Relaxed structures: BiSb3SeTe5

Biaxial strain was applied to BiSb3SeTe5 in the (100) plane. Positive strain is tensile. Indices refer to the conventional cell of the ordered crystal (Cm). The atoms and the rest of the lattice relaxed, so that the only stress is the imposed one.

BiSb3SeTe5 (Cm), -2.4% biaxial strain in the (100) plane, relaxed in PBE+D3(BJ) (VASP):
{"group": "Cm", "cell": {"a": 20.449, "b": 4.154, "c": 7.206, "beta": 96.74}, "sites": [["Bi", "2a", 0.1, 0, 0.7], ["Sb", "2a", 0.0986, 0.5, 0.1987], ["Sb", "2a", 0.397, 0.5, 0.2935], ["Sb", "2a", 0.3994, 0, 0.8052], ["Se", "2a", 0.3238, 0, 0.1062], ["Te", "2a", 0.1873, 0, 0.3844], ["Te", "2a", 0.1891, 0.5, 0.9078], ["Te", "2a", 0.3124, 0.5, 0.6063], ["Te", "2a", 0.4944, 0, 0.4959], ["Te", "2a", 0.4981, 0.5, 0.0021]]}

BiSb3SeTe5 (Cm), -1.2% biaxial strain in the (100) plane, relaxed in PBE+D3(BJ) (VASP):
{"group": "Cm", "cell": {"a": 20.19, "b": 4.205, "c": 7.295, "beta": 96.89}, "sites": [["Bi", "2a", 0.3997, 0.5, 0.2998], ["Sb", "2a", 0.1011, 0.5, 0.1942], ["Sb", "2a", 0.103, 0, 0.7069], ["Sb", "2a", 0.4014, 0, 0.8014], ["Se", "2a", 0.1764, 0.5, 0.8939], ["Te", "2a", 0.0019, 0, 0.9981], ["Te", "2a", 0.0057, 0.5, 0.5041], ["Te", "2a", 0.1878, 0, 0.3938], ["Te", "2a", 0.3106, 0, 0.0921], ["Te", "2a", 0.3126, 0.5, 0.6158]]}

BiSb3SeTe5 (Cm), +1.2% biaxial strain in the (100) plane, relaxed in PBE+D3(BJ) (VASP):
{"group": "Cm", "cell": {"a": 19.682, "b": 4.307, "c": 7.472, "beta": 97.26}, "sites": [["Bi", "2a", 0.1009, 0, 0.7007], ["Sb", "2a", 0.099, 0.5, 0.1989], ["Sb", "2a", 0.3968, 0.5, 0.2921], ["Sb", "2a", 0.3982, 0, 0.807], ["Se", "2a", 0.3233, 0, 0.1053], ["Te", "2a", 0.1878, 0, 0.3845], ["Te", "2a", 0.1899, 0.5, 0.9084], ["Te", "2a", 0.3119, 0.5, 0.6059], ["Te", "2a", 0.4941, 0, 0.4958], ["Te", "2a", 0.4982, 0.5, 0.0015]]}

BiSb3SeTe5 (Cm), +2.4% biaxial strain in the (100) plane, relaxed in PBE+D3(BJ) (VASP):
{"group": "Cm", "cell": {"a": 19.422, "b": 4.358, "c": 7.561, "beta": 97.45}, "sites": [["Bi", "2a", 0.1011, 0, 0.7008], ["Sb", "2a", 0.0993, 0.5, 0.1991], ["Sb", "2a", 0.3966, 0.5, 0.2916], ["Sb", "2a", 0.3978, 0, 0.8076], ["Se", "2a", 0.3231, 0, 0.1049], ["Te", "2a", 0.1881, 0, 0.3847], ["Te", "2a", 0.19, 0.5, 0.9083], ["Te", "2a", 0.3118, 0.5, 0.6059], ["Te", "2a", 0.4939, 0, 0.4956], ["Te", "2a", 0.4982, 0.5, 0.0015]]}

BiSb3SeTe5 (Cm), +2.4% biaxial strain in the (100) plane, other dimensions held, relaxed in PBE+D3(BJ) (VASP):
{"group": "Cm", "cell": {"a": 19.94, "b": 4.358, "c": 7.561, "beta": 97.25}, "sites": [["Bi", "2a", 0.0994, 0, 0.7], ["Sb", "2a", 0.0981, 0.5, 0.1984], ["Sb", "2a", 0.3981, 0.5, 0.2926], ["Sb", "2a", 0.399, 0, 0.8075], ["Se", "2a", 0.3265, 0, 0.1063], ["Te", "2a", 0.1852, 0, 0.3842], ["Te", "2a", 0.1867, 0.5, 0.9067], ["Te", "2a", 0.3144, 0.5, 0.6068], ["Te", "2a", 0.4943, 0, 0.496], ["Te", "2a", 0.4983, 0.5, 0.0015]]}
